Relaxed structures: Sr2AuBi

Superlattices of Sr2AuBi and Sr2CuBi were built with (001) interfaces. Each has n planes of Au and then n of Cu, and n was varied. Each stands free: its atoms and lattice relaxed, so the two kinds of layer share one in-plane lattice. The two pure crystals are given unstrained, in the same structure.

Sr2AuBi (Fm-3m), relaxed in HSE06 (VASP):
{"group": "Fm-3m", "cell": {"a": 7.997}, "sites": [["Au", "4a", 0, 0, 0], ["Bi", "4b", 0, 0, 0.5], ["Sr", "8c", 0.25, 0.25, 0.25]]}

Sr2AuBi (Fm-3m), relaxed in PBEsol (VASP):
{"group": "Fm-3m", "cell": {"a": 7.857}, "sites": [["Au", "4a", 0, 0, 0], ["Bi", "4b", 0, 0, 0.5], ["Sr", "8c", 0.25, 0.25, 0.25]]}

Sr4CuAuBi2 (P4/mmm), 1 + 1 superlattice, relaxed in PBEsol (VASP):
{"group": "P4/mmm", "cell": {"a": 5.558, "c": 7.809}, "sites": [["Au", "1d", 0.5, 0.5, 0.5], ["Bi", "1b", 0, 0, 0.5], ["Bi", "1c", 0.5, 0.5, 0], ["Cu", "1a", 0, 0, 0], ["Sr", "4i", 0, 0.5, 0.2506]]}

Sr4CuAuBi2 (P4/mmm), 1 + 1 superlattice, relaxed in r2SCAN (VASP):
{"group": "P4/mmm", "cell": {"a": 5.634, "c": 7.93}, "sites": [["Au", "1d", 0.5, 0.5, 0.5], ["Bi", "1b", 0, 0, 0.5], ["Bi", "1c", 0.5, 0.5, 0], ["Cu", "1a", 0, 0, 0], ["Sr", "4i", 0, 0.5, 0.2506]]}

Sr4CuAuBi2 (P4/nmm), 2 + 2 superlattice, relaxed in PBEsol (VASP):
{"group": "P4/nmm", "origin": 2, "cell": {"a": 5.544, "c": 15.683}, "sites": [["Au", "2c", 0.25, 0.25, 0.8743], ["Bi", "2c", 0.25, 0.25, 0.1258], ["Bi", "2c", 0.25, 0.25, 0.6241], ["Cu", "2c", 0.25, 0.25, 0.3763], ["Sr", "2a", 0.25, 0.75, 0], ["Sr", "2b", 0.25, 0.75, 0.5], ["Sr", "4f", 0.25, 0.75, 0.2502]]}

Sr4CuAuBi2 (P4/nmm), 2 + 2 superlattice, relaxed in r2SCAN (VASP):
{"group": "P4/nmm", "origin": 2, "cell": {"a": 5.624, "c": 15.906}, "sites": [["Au", "2c", 0.25, 0.25, 0.8749], ["Bi", "2c", 0.25, 0.25, 0.1259], ["Bi", "2c", 0.25, 0.25, 0.6241], ["Cu", "2c", 0.25, 0.25, 0.3753], ["Sr", "2a", 0.25, 0.75, 0], ["Sr", "2b", 0.25, 0.75, 0.5], ["Sr", "4f", 0.25, 0.75, 0.2501]]}

Sr2CuBi (Fm-3m), relaxed in PBEsol (VASP):
{"group": "Fm-3m", "cell": {"a": 7.832}, "sites": [["Bi", "4b", 0, 0, 0.5], ["Cu", "4a", 0, 0, 0], ["Sr", "8c", 0.25, 0.25, 0.25]]}

Sr2CuBi (Fm-3m), relaxed in r2SCAN (VASP):
{"group": "Fm-3m", "cell": {"a": 7.941}, "sites": [["Bi", "4b", 0, 0, 0.5], ["Cu", "4a", 0, 0, 0], ["Sr", "8c", 0.25, 0.25, 0.25]]}
